Crystal record: Ru4RhAg (P-6m2)

This crystal was modelled from Ru4RhPt (P-6m2; itself made from Ru by substitution) by replacing Pt by Ag.

How was it computed?
The geometry is from r2SCAN (our DFT code, 500 eV cutoff) under symmetry constraints. Values from PBEsol (our DFT code) follow a separate relaxation.

Computing times, on virtual CPUs of a shared AMD EPYC server
Method | k-points | One run
r2SCAN (our DFT code) | 17×17×3 | 70 s on 1 CPU
PBEsol (our DFT code) | 17×17×3 | 43 s on 1 CPU
MS2 (GPAW) | 17×17×3 | not given
HSE06 (our DFT code) | 14×14×3 | 1.8 min on 8 CPUs
One run is the wall time to compute the 6-atom cell from scratch, at fixed geometry with those k-points, plus any analysis of its bands, orbitals and charges, which differs between methods.

The plasma energy is the unscreened one, from the bands' slopes on the Fermi surface, which was sampled on a fine grid of its own, and not on the k-mesh. It is not the plasmon's energy, which is shifted by transitions between bands. Among metals that have been measured, Drude fits to optical data mostly come within 10% of such values for simple and noble metals. They are up to about 40% lower for transition metals and their compounds, and lower still for strongly correlated ones. The mean over directions is a root mean square, and can be far from the value in any one direction: here the values in the basal plane and along c differ by a factor of up to 1.6. The resistivity is only the part that phonons cause in a perfect, ordered crystal, by the Boltzmann equation with harmonic phonons and no thermal expansion. In tests, half of 74 compounds measured 1.1 to 2 times r2SCAN's value, or 1.2 to 2.1 times PBEsol's, in part from their defects. A quarter measured more, carbides often several times as much, and a few about a third less than was computed. The mean over directions is the inverse of the mean conductivity, and is near a polycrystal's value.

Where are the atoms?
Hexagonal, P-6m2 (No. 187), with a = 2.717 Å, c = 13.287 Å
Ru 2g (0, 0, 0.1639), 2i (2/3, 1/3, 0.3164)
Rh 1e (2/3, 1/3, 0)
Ag 1b (0, 0, 1/2)

What does the calculation predict?
Formation energy (eV/atom): r2SCAN gives 0.153, PBEsol gives 0.145
Volume per atom (Å³): r2SCAN gives 14.16, PBEsol gives 13.91
Resistivity from phonons at 300 K (mean over directions), in μΩ cm: r2SCAN gives 15.1, PBEsol gives 12.7
Drude plasma energy (mean over directions), in eV: r2SCAN gives 6.54, PBEsol gives 6.53

It has no band gap in r2SCAN, and the states at the Fermi level are mainly Ru d. It has none in HSE06 either.

What is known of its stability?
At 0 K, r2SCAN finds no imaginary vibration in a supercell of 300 atoms. In r2SCAN it is unstable against its elements.